Ho2Fe3Sb4 (I4/mmm)

The starting structure is that of Ca2Pd3Sb4 (I4/mmm), with Ca replaced by Ho, and Pd replaced by Fe.

Method
VASP relaxed the atoms and the lattice in PBE, with PBE PAW potentials (Fe_pv, Sb, Ho_3), a 520 eV cutoff, Gaussian smearing of 0.1 eV and 6×6×6 k-points along the computed cell's own vectors. The spins are collinear and spin–orbit coupling is left out, so no moment has an orbital part. An atom's moment is the part within a sphere round it, so the atoms' moments needn't add up to the cell's. In a test, such moments on V to Ni lay typically 0.2 to 0.4 μB from measured ordered moments. In a test, a search of spin orders like the one below ended with antiparallel spins for three in four known antiferromagnets, and with parallel ones for seven in eight ferromagnets.

Computing times, on virtual CPUs of a shared Intel Xeon server
Method | k-points | Work | Runs | Total CPU time
PBE (VASP) | 6×6×6 | 1 cell of 18 atoms, relaxed | 12 | 25 h
A total includes any relaxation, mostly from another method's geometry, and further runs for band edges, spin states, other properties or references, whose cells and meshes can differ.

A machine-learned potential finds that the relaxed structure, once disturbed, distorts and gains about 32 meV per atom or more. The 4f electrons of Ho are frozen in the core, as in Ho³⁺, so no computed moment includes theirs. By Hund's rules the free ion has 10 μB, from spin and orbit together, and a crystal's field can lower that. The PBE formation energy is against the pure elements, each relaxed by the same method, and has no fitted corrections. In a test on known compounds, such values lay typically 0.05 eV per atom from measured enthalpies, and over 0.18 in one case of ten. It doesn't show whether the crystal is stable against other compounds.

Structure
The crystal is tetragonal (I4/mmm). Its 18-atom cell in fractional coordinates:
a, b, c = 4.239, 4.239, 21.234 Å; α, β, γ = 95.73°, 84.27°, 90°
Fe 0.653 0.347 0.694
Fe 0.75 0.75 0.5
Fe 0.25 0.25 0.5
Fe 0.347 0.653 0.306
Fe 0.5 0 0
Fe 0 0.5 0
Sb 0.6195 0.8805 0.7609
Sb 0.7117 0.2883 0.5765
Sb 0.8805 0.6195 0.2391
Sb 0.5395 0.4605 0.921
Sb 0.3805 0.1195 0.2391
Sb 0.4605 0.5395 0.079
Sb 0.1195 0.3805 0.7609
Sb 0.2883 0.7117 0.4235
Ho 0.8159 0.1841 0.3683
Ho 0.1841 0.8159 0.6317
Ho 0.9416 0.0584 0.1169
Ho 0.0584 0.9416 0.8831

Spin moments in μB, without the 4f electrons of Ho, in the same order of atoms:
PBE: 0.89 −2.52 −2.52 0.89 2.37 2.37 −0.01 0.02 −0.01 −0.04 −0.01 −0.04 −0.01 0.02 0.01 0.01 −0.09 −0.09

Results
Property | Method and value
Net spin moment of the 18-atom cell, without the 4f electrons of Ho | PBE gives 1.20 μB
Formation energy | PBE gives −0.310 eV/atom
Volume | PBE gives 20.99 Å³ per atom

In PBE the state given has antiparallel spins that don't cancel, and no gap or one of under 0.1 eV. Its spins started with sizes of 3 μB on Fe. The crystal was first relaxed from a start with parallel spins, and two other patterns of signs were then tried at that geometry. The lower lay 6 meV per atom of Fe below the first state, so it was relaxed in its turn and is the one given. The first had antiparallel spins that don't cancel, with a net moment of 8.01 μB for this cell. So small a difference leaves the true order open. The relaxation kept the symmetry of the atoms and their starting spins. Any distortions of under 0.02 Å were then averaged out.